Relaxed structures: NiAu2Zn2

The outermost plane of Zn on both faces of a (001) film of NiAu2Zn2 was replaced by Li, Mg or Cu. The film has 10 atoms in its cell. They relaxed, at the in-plane lattice that an earlier step gave it.

A (001) film of NiAu2Zn2, about 11 Å thick (on the ordered crystal's own axes), relaxed in PBEsol (Quantum ESPRESSO):
10
Lattice="2.9384 0 0 -1.4692 4.6323 0 0 0 22.1547" pbc="T T F"
Zn 1.469 3.135 6.734
Au 0 1.06 7.157
Ni 0 3.987 8.501
Au 1.469 2.009 9.562
Zn 1.469 4.549 10.404
Zn 0 2.52 11.751
Au 1.469 0.428 12.593
Ni 1.469 3.082 13.653
Au 0 1.377 14.998
Zn 0 3.934 15.421

A (001) film of NiAu2Zn2, about 11 Å thick (on the ordered crystal's own axes), with Li for the outermost Zn, relaxed in PBEsol (Quantum ESPRESSO):
10
Lattice="2.9384 0 0 -1.4692 4.6323 0 0 0 21.6912" pbc="T T F"
Li 1.469 3.241 6.247
Au 0 1.139 7.06
Ni 0 3.977 8.26
Au 1.469 2.062 9.329
Zn 1.469 4.582 10.163
Zn 0 2.487 11.528
Au 1.469 0.375 12.362
Ni 1.469 3.092 13.431
Au 0 1.298 14.631
Li 0 3.828 15.444

A (001) film of NiAu2Zn2, about 11 Å thick (on the ordered crystal's own axes), with Mg for the outermost Zn, relaxed in PBEsol (Quantum ESPRESSO):
10
Lattice="2.9384 0 0 -1.4692 4.6323 0 0 0 21.6912" pbc="T T F"
Mg 1.469 3.168 6.232
Au 0 1.075 6.989
Ni 0 3.945 8.28
Au 1.469 1.997 9.341
Zn 1.469 4.536 10.172
Zn 0 2.533 11.519
Au 1.469 0.44 12.35
Ni 1.469 3.124 13.411
Au 0 1.362 14.702
Mg 0 3.902 15.459

A (001) film of NiAu2Zn2, about 11 Å thick (on the ordered crystal's own axes), with Cu for the outermost Zn, relaxed in PBEsol (Quantum ESPRESSO):
10
Lattice="2.9384 0 0 -1.4692 4.6323 0 0 0 21.6912" pbc="T T F"
Cu 1.469 3.156 6.585
Au 0 1.069 6.946
Ni 0 4.026 8.323
Au 1.469 2.032 9.279
Zn 1.469 4.578 10.223
Zn 0 2.491 11.469
Au 1.469 0.405 12.412
Ni 1.469 3.043 13.368
Au 0 1.368 14.745
Cu 0 3.913 15.107
